Relaxed structures: Cu2GaAsSe4

In Cu2GaAsSe4, every As atom was replaced by P or Sb. Each began in the structure of Cu2GaAsSe4, and the atoms and the lattice relaxed within its symmetry.

Cu2GaAsSe4 (I-42m), relaxed in LDA (GPAW):
{"group": "I-42m", "cell": {"a": 5.629, "c": 11.122}, "sites": [["As", "2b", 0, 0, 0.5], ["Cu", "4d", 0, 0.5, 0.25], ["Ga", "2a", 0, 0, 0], ["Se", "8i", 0.236, 0.236, 0.8625]]}

Cu2GaAsSe4 (I-42m), relaxed in r2SCAN+rVV10 (our DFT code):
{"group": "I-42m", "cell": {"a": 5.687, "c": 11.26}, "sites": [["As", "2b", 0, 0, 0.5], ["Cu", "4d", 0, 0.5, 0.25], ["Ga", "2a", 0, 0, 0], ["Se", "8i", 0.2346, 0.2346, 0.8646]]}

Cu2GaAsSe4 (I-42m), relaxed in mBEEF (VASP):
{"group": "I-42m", "cell": {"a": 5.695, "c": 11.455}, "sites": [["As", "2b", 0, 0, 0.5], ["Cu", "4d", 0, 0.5, 0.25], ["Ga", "2a", 0, 0, 0], ["Se", "8i", 0.2365, 0.2365, 0.8664]]}

Cu2GaAsSe4 (I-42m), relaxed in CAM-B3LYP (VASP):
{"group": "I-42m", "cell": {"a": 5.759, "c": 11.455}, "sites": [["As", "2b", 0, 0, 0.5], ["Cu", "4d", 0, 0.5, 0.25], ["Ga", "2a", 0, 0, 0], ["Se", "8i", 0.2355, 0.2355, 0.8701]]}

Cu2GaPSe4 (I-42m), unstable to distortion according to a learned potential, relaxed in PBEsol (our DFT code):
{"group": "I-42m", "cell": {"a": 5.671, "c": 10.927}, "sites": [["Cu", "4d", 0, 0.5, 0.25], ["Ga", "2a", 0, 0, 0], ["P", "2b", 0, 0, 0.5], ["Se", "8i", 0.2438, 0.2438, 0.8672]]}

Cu2GaPSe4 (I-42m), unstable to distortion according to a learned potential, relaxed in r2SCAN+rVV10 (our DFT code):
{"group": "I-42m", "cell": {"a": 5.648, "c": 11.127}, "sites": [["Cu", "4d", 0, 0.5, 0.25], ["Ga", "2a", 0, 0, 0], ["P", "2b", 0, 0, 0.5], ["Se", "8i", 0.2412, 0.2412, 0.8677]]}

Cu2GaPSe4 (I-42m), unstable to distortion according to a learned potential, relaxed in LDA (CP2K):
{"group": "I-42m", "cell": {"a": 5.647, "c": 10.839}, "sites": [["Cu", "4d", 0, 0.5, 0.25], ["Ga", "2a", 0, 0, 0], ["P", "2b", 0, 0, 0.5], ["Se", "8i", 0.2439, 0.2439, 0.8674]]}

Cu2GaSbSe4 (I-42m), unstable to distortion according to a learned potential, relaxed in PBEsol (our DFT code):
{"group": "I-42m", "cell": {"a": 5.844, "c": 11.111}, "sites": [["Cu", "4d", 0, 0.5, 0.25], ["Ga", "2a", 0, 0, 0], ["Sb", "2b", 0, 0, 0.5], ["Se", "8i", 0.2233, 0.2233, 0.8576]]}

Cu2GaSbSe4 (I-42m), unstable to distortion according to a learned potential, relaxed in LDA (GPAW):
{"group": "I-42m", "cell": {"a": 5.788, "c": 11.025}, "sites": [["Cu", "4d", 0, 0.5, 0.25], ["Ga", "2a", 0, 0, 0], ["Sb", "2b", 0, 0, 0.5], ["Se", "8i", 0.2238, 0.2238, 0.8569]]}

Cu2GaSbSe4 (I-42m), unstable to distortion according to a learned potential, relaxed in r2SCAN+rVV10 (our DFT code):
{"group": "I-42m", "cell": {"a": 5.869, "c": 11.106}, "sites": [["Cu", "4d", 0, 0.5, 0.25], ["Ga", "2a", 0, 0, 0], ["Sb", "2b", 0, 0, 0.5], ["Se", "8i", 0.2223, 0.2223, 0.8591]]}

Cu2GaSbSe4 (I-42m), unstable to distortion according to a learned potential, relaxed in mBEEF (VASP):
{"group": "I-42m", "cell": {"a": 5.871, "c": 11.389}, "sites": [["Cu", "4d", 0, 0.5, 0.25], ["Ga", "2a", 0, 0, 0], ["Sb", "2b", 0, 0, 0.5], ["Se", "8i", 0.2241, 0.2241, 0.8613]]}

Cu2GaSbSe4 (I-42m), unstable to distortion according to a learned potential, relaxed in CAM-B3LYP (VASP):
{"group": "I-42m", "cell": {"a": 5.937, "c": 11.358}, "sites": [["Cu", "4d", 0, 0.5, 0.25], ["Ga", "2a", 0, 0, 0], ["Sb", "2b", 0, 0, 0.5], ["Se", "8i", 0.2239, 0.2239, 0.8652]]}

Cu2GaPSe4 (I-42m), held on the lattice of Cu2GaAsSe4, relaxed in r2SCAN (our DFT code):
{"group": "I-42m", "cell": {"a": 5.711, "c": 11.318}, "sites": [["Cu", "4d", 0, 0.5, 0.25], ["Ga", "2a", 0, 0, 0], ["P", "2b", 0, 0, 0.5], ["Se", "8i", 0.2413, 0.2413, 0.8682]]}

Cu2GaPSe4 (I-42m), held on the lattice of Cu2GaAsSe4, relaxed in PBEsol (our DFT code):
{"group": "I-42m", "cell": {"a": 5.679, "c": 11.212}, "sites": [["Cu", "4d", 0, 0.5, 0.25], ["Ga", "2a", 0, 0, 0], ["P", "2b", 0, 0, 0.5], ["Se", "8i", 0.2434, 0.2434, 0.867]]}

Cu2GaPSe4 (I-42m), held on the lattice of Cu2GaAsSe4, relaxed in r2SCAN+rVV10 (our DFT code):
{"group": "I-42m", "cell": {"a": 5.687, "c": 11.257}, "sites": [["Cu", "4d", 0, 0.5, 0.25], ["Ga", "2a", 0, 0, 0], ["P", "2b", 0, 0, 0.5], ["Se", "8i", 0.2411, 0.2411, 0.8679]]}

Cu2GaPSe4 (I-42m), held on the lattice of Cu2GaAsSe4, relaxed in LDA (CP2K):
{"group": "I-42m", "cell": {"a": 5.651, "c": 11.147}, "sites": [["Cu", "4d", 0, 0.5, 0.25], ["Ga", "2a", 0, 0, 0], ["P", "2b", 0, 0, 0.5], ["Se", "8i", 0.2434, 0.2434, 0.8671]]}
